Relaxed structures: CoPt2Pd

Films of CoPt2Pd with (11-20) faces were cut to different thicknesses. Each has the bulk's composition, and bare surfaces. The in-plane lattice was held at the bulk's, and all atoms relaxed.

The (11-20) surface of CoPt2Pd (R-3m), 4.1 Å film, spin-polarized, relaxed in PBEsol:
12
Lattice="8.9144 -0.0004 0 -0.8243 4.6227 0 0 0 15.7107" pbc="T T F"
Pd 4.457 0 6.509
Pt 1.876 1.171 6.564
Pt 6.214 3.452 6.564
Co -0.412 2.311 6.737
Co 0 0 7.855
Pt 6.556 1.134 7.855
Pd 4.045 2.311 7.855
Pt 1.535 3.488 7.855
Co -0.412 2.311 8.974
Pt 1.876 1.171 9.147
Pt 6.214 3.452 9.147
Pd 4.457 0 9.202

The (11-20) surface of CoPt2Pd (R-3m), 5.4 Å film, spin-polarized, relaxed in PBEsol:
16
Lattice="8.9144 -0.0004 0 -0.8243 4.6227 0 0 0 17.0661" pbc="T T F"
Pd 4.457 0 6.483
Pt 1.854 1.197 6.586
Pt 6.237 3.425 6.586
Co -0.412 2.311 6.853
Co 0 0 7.832
Pt 6.554 1.105 7.759
Pd 4.045 2.311 7.791
Pt 1.536 3.517 7.759
Co -0.412 2.311 9.234
Pd 4.457 0 9.275
Pt 1.948 1.206 9.307
Pt 6.142 3.417 9.307
Co 0 0 10.213
Pt 6.649 1.114 10.48
Pt 1.441 3.508 10.48
Pd 4.045 2.311 10.583

The (11-20) surface of CoPt2Pd (R-3m), 6.8 Å film, spin-polarized, relaxed in PBEsol:
20
Lattice="8.9144 -0.0004 0 -0.8243 4.6227 0 0 0 18.4214" pbc="T T F"
Pd 4.457 0 6.504
Pt 1.851 1.167 6.601
Pt 6.239 3.456 6.601
Co -0.412 2.311 6.834
Pt 6.565 1.136 7.789
Pd 4.045 2.311 7.772
Pt 1.525 3.487 7.789
Co 0 0 7.908
Pd 4.457 0 9.211
Pt 1.922 1.163 9.211
Co -0.412 2.311 9.211
Pt 6.168 3.459 9.211
Co 0 0 10.513
Pt 6.565 1.136 10.633
Pd 4.045 2.311 10.649
Pt 1.525 3.487 10.633
Co -0.412 2.311 11.587
Pt 1.851 1.167 11.821
Pt 6.239 3.456 11.821
Pd 4.457 0 11.917

The (11-20) surface of CoPt2Pd (R-3m), 8.1 Å film, spin-polarized, relaxed in PBEsol:
24
Lattice="8.9144 -0.0004 0 -0.8243 4.6227 0 0 0 19.7768" pbc="T T F"
Pd 4.457 0 6.475
Pt 1.853 1.175 6.58
Pt 6.237 3.448 6.58
Co -0.412 2.311 6.847
Pt 6.564 1.131 7.807
Pd 4.045 2.311 7.77
Pt 1.526 3.491 7.807
Co 0 0 7.874
Pd 4.457 0 9.206
Pt 1.905 1.153 9.225
Co -0.412 2.311 9.244
Pt 6.185 3.469 9.225
Co 0 0 10.533
Pt 6.597 1.158 10.552
Pd 4.045 2.311 10.571
Pt 1.493 3.464 10.552
Co -0.412 2.311 11.903
Pd 4.457 0 12.007
Pt 1.939 1.18 11.97
Pt 6.152 3.443 11.97
Co 0 0 12.93
Pt 6.649 1.136 13.197
Pt 1.441 3.486 13.197
Pd 4.045 2.311 13.302
